Relaxed structures: Ti3MoNi4Si4

One point defect at a time was put into Ti3MoNi4Si4: Ti vacancy (site 2 of 3); Ti-on-Ni antisite (site 1 of 4). The perfect cell has 24 atoms. Its lattice was held, and the atoms relaxed.

Ti3MoNi4Si4 (Pm), relaxed in r2SCAN (VASP):
{"group": "Pm", "cell": {"a": 6.104, "b": 3.624, "c": 6.965, "beta": 90.22}, "sites": [["Mo", "1b", 0.5238, 0.5, 0.6737], ["Ni", "1a", 0.3528, 0, 0.9405], ["Ni", "1a", 0.8606, 0, 0.5608], ["Ni", "1b", 0.1451, 0.5, 0.4367], ["Ni", "1b", 0.6437, 0.5, 0.0639], ["Si", "1a", 0.2326, 0, 0.6245], ["Si", "1a", 0.7244, 0, 0.8756], ["Si", "1b", 0.2692, 0.5, 0.1207], ["Si", "1b", 0.77, 0.5, 0.3829], ["Ti", "1a", 0.479, 0, 0.3237], ["Ti", "1a", 0.9754, 0, 0.1782], ["Ti", "1b", 0.0233, 0.5, 0.8188]]}

Ti3MoNi4Si4 (Pm), relaxed in PBEsol (VASP):
{"group": "Pm", "cell": {"a": 6.068, "b": 3.614, "c": 6.942, "beta": 90.21}, "sites": [["Mo", "1b", 0.5244, 0.5, 0.6745], ["Ni", "1a", 0.3528, 0, 0.9406], ["Ni", "1a", 0.8594, 0, 0.5605], ["Ni", "1b", 0.1456, 0.5, 0.4375], ["Ni", "1b", 0.644, 0.5, 0.0632], ["Si", "1a", 0.2331, 0, 0.6247], ["Si", "1a", 0.726, 0, 0.8755], ["Si", "1b", 0.2684, 0.5, 0.1212], ["Si", "1b", 0.7691, 0.5, 0.3816], ["Ti", "1a", 0.4781, 0, 0.3235], ["Ti", "1a", 0.9753, 0, 0.1785], ["Ti", "1b", 0.0238, 0.5, 0.8188]]}

A neutral Ti vacancy (site 2 of 3) in Ti3MoNi4Si4 (Pm), 24-atom cell, relaxed in r2SCAN (VASP):
23
Lattice="-6.1042 3.6238 -0.0115 6.1042 3.6238 0.0115 -0.0132 -3.6238 -6.9645" pbc="T T T"
Ni 2.223 -1.781 -6.518
Ni 2.223 1.781 -6.518
Si -1.561 -1.871 -6.109
Si -1.561 1.871 -6.109
Ti 0.133 0 -5.741
Ti -2.925 0 -4.768
Ti 3.131 0 -4.701
Si -4.762 1.764 -4.362
Si 1.342 1.86 -4.351
Ni -0.915 1.776 -3.905
Ni 5.19 1.848 -3.894
Ni 0.821 0 -3.067
Ni 0.857 3.624 -3.056
Si -1.47 0 -2.598
Si -1.422 3.624 -2.612
Mo 2.871 1.767 -2.263
Mo -3.233 1.857 -2.274
Ti -0.136 1.831 -1.274
Ti -0.136 5.417 -1.274
Si 1.695 3.624 -0.885
Si -4.455 3.624 -0.787
Ni -2.177 3.624 -0.385
Ni 3.967 3.624 -0.401

A neutral Ti vacancy (site 2 of 3) in Ti3MoNi4Si4 (Pm), 24-atom cell, relaxed in PBEsol (VASP):
23
Lattice="-6.0675 3.614 -0.0113 6.0675 3.614 0.0113 -0.0129 -3.614 -6.9422" pbc="T T T"
Ni 2.214 -1.775 -6.503
Ni 2.214 1.775 -6.503
Si -1.534 -1.874 -6.082
Si -1.534 1.874 -6.082
Ti 0.136 0 -5.724
Ti -2.895 0 -4.754
Ti 3.112 0 -4.684
Si -4.73 1.756 -4.361
Si 1.337 1.858 -4.35
Ni -0.912 1.77 -3.884
Ni 5.155 1.844 -3.873
Ni 0.82 0 -3.061
Ni 0.86 3.614 -3.049
Si -1.471 0 -2.585
Si -1.414 3.614 -2.603
Mo 2.846 1.753 -2.253
Mo -3.222 1.861 -2.264
Ti -0.138 1.829 -1.274
Ti -0.138 5.399 -1.274
Si 1.675 3.614 -0.888
Si -4.448 3.614 -0.773
Ni -2.161 3.614 -0.378
Ni 3.937 3.614 -0.399

A neutral Ti-on-Ni antisite (site 1 of 4) in Ti3MoNi4Si4 (Pm), 24-atom cell, relaxed in r2SCAN (VASP):
24
Lattice="-6.1042 3.6238 -0.0115 6.1042 3.6238 0.0115 -0.0132 -3.6238 -6.9645" pbc="T T T"
Ni 2.121 -1.812 -6.527
Ni 2.204 1.812 -6.538
Si -1.704 1.812 -6.212
Si -1.653 -1.812 -6.108
Ti 0.147 0.032 -5.772
Ti 0.147 3.592 -5.772
Ti -2.909 0.03 -4.717
Ti 3.195 -0.03 -4.705
Si 1.493 1.812 -4.357
Si -4.737 1.812 -4.311
Ti -0.923 1.812 -3.894
Ni 5.199 1.812 -3.927
Ni 0.861 0.014 -3.058
Ni 0.861 3.61 -3.058
Si -1.439 -0.106 -2.53
Si -1.439 3.73 -2.53
Mo -3.167 1.812 -2.299
Mo 2.857 1.812 -2.24
Ti -0.075 5.436 -1.255
Ti -0.172 1.812 -1.199
Si -4.427 3.626 -0.887
Si 1.678 3.622 -0.876
Ni -2.191 3.599 -0.407
Ni 3.913 3.648 -0.396

A neutral Ti-on-Ni antisite (site 1 of 4) in Ti3MoNi4Si4 (Pm), 24-atom cell, relaxed in PBEsol (VASP):
24
Lattice="-6.0675 3.614 -0.0113 6.0675 3.614 0.0113 -0.0129 -3.614 -6.9422" pbc="T T T"
Ni 2.104 -1.807 -6.51
Ni 2.188 1.807 -6.524
Si -1.686 1.807 -6.191
Si -1.637 -1.807 -6.079
Ti 0.148 0.035 -5.748
Ti 0.148 3.579 -5.748
Ti -2.886 0.038 -4.7
Ti 3.181 -0.038 -4.689
Si -4.706 1.807 -4.303
Si 1.497 1.807 -4.347
Ti -0.911 1.807 -3.885
Ni 5.164 1.807 -3.907
Ni 0.861 0.015 -3.052
Ni 0.861 3.599 -3.052
Si -1.434 -0.097 -2.526
Si -1.434 3.711 -2.526
Mo -3.155 1.807 -2.284
Mo 2.841 1.807 -2.225
Ti -0.082 5.421 -1.257
Ti -0.177 1.807 -1.198
Si -4.411 3.615 -0.886
Si 1.656 3.613 -0.874
Ni -2.176 3.588 -0.403
Ni 3.892 3.64 -0.391
